Relaxed structures: RhCo3

A uniaxial stress strained RhCo3 along [0001]. Positive strain is tensile. The atoms and the rest of the lattice relaxed, so that the only stress is the imposed one.

RhCo3 (P-6m2), -1% uniaxial strain along [0001], spin-polarized, relaxed in PBEsol (VASP):
{"group": "P-6m2", "cell": {"a": 2.559, "c": 7.991}, "sites": [["Co", "1a", 0, 0, 0], ["Co", "2h", "1/3", "2/3", 0.239], ["Rh", "1b", 0, 0, 0.5]]}

RhCo3 (P-6m2), -0.5% uniaxial strain along [0001], spin-polarized, relaxed in PBEsol (VASP):
{"group": "P-6m2", "cell": {"a": 2.556, "c": 8.032}, "sites": [["Co", "1a", 0, 0, 0], ["Co", "2h", "1/3", "2/3", 0.2391], ["Rh", "1b", 0, 0, 0.5]]}

RhCo3 (P-6m2), +0.5% uniaxial strain along [0001], spin-polarized, relaxed in PBEsol (VASP):
{"group": "P-6m2", "cell": {"a": 2.55, "c": 8.112}, "sites": [["Co", "1a", 0, 0, 0], ["Co", "2h", "1/3", "2/3", 0.2392], ["Rh", "1b", 0, 0, 0.5]]}

RhCo3 (P-6m2), +1% uniaxial strain along [0001], spin-polarized, relaxed in PBEsol (VASP):
{"group": "P-6m2", "cell": {"a": 2.548, "c": 8.153}, "sites": [["Co", "1a", 0, 0, 0], ["Co", "2h", "1/3", "2/3", 0.2392], ["Rh", "1b", 0, 0, 0.5]]}

RhCo3 (P-6m2), +1% uniaxial strain along [0001], other dimensions held, spin-polarized, relaxed in PBEsol (VASP):
{"group": "P-6m2", "cell": {"a": 2.553, "c": 8.153}, "sites": [["Co", "1a", 0, 0, 0], ["Co", "2h", "1/3", "2/3", 0.2393], ["Rh", "1b", 0, 0, 0.5]]}
